Relaxed structures: Au

In pure Au, a fraction x of the Au atoms was replaced by Ag. Every composition used one cell of 4 atoms, and the atoms and the lattice relaxed.

Au (Fm-3m), relaxed in PBE+D3(BJ) (VASP):
{"group": "Fm-3m", "cell": {"a": 4.101}, "sites": [["Au", "4a", 0, 0, 0]]}

AgAu3 (Pm-3m), relaxed in PBE (Quantum ESPRESSO):
{"group": "Pm-3m", "cell": {"a": 4.146}, "sites": [["Ag", "1a", 0, 0, 0], ["Au", "3c", 0, 0.5, 0.5]]}

AgAu (P4/mmm), relaxed in PBE+D3(BJ) (VASP):
{"group": "P4/mmm", "cell": {"a": 2.865, "c": 4.139}, "sites": [["Ag", "1a", 0, 0, 0], ["Au", "1d", 0.5, 0.5, 0.5]]}

Ag3Au (Pm-3m), relaxed in PBE (Quantum ESPRESSO):
{"group": "Pm-3m", "cell": {"a": 4.144}, "sites": [["Ag", "3d", 0, 0, 0.5], ["Au", "1b", 0.5, 0.5, 0.5]]}
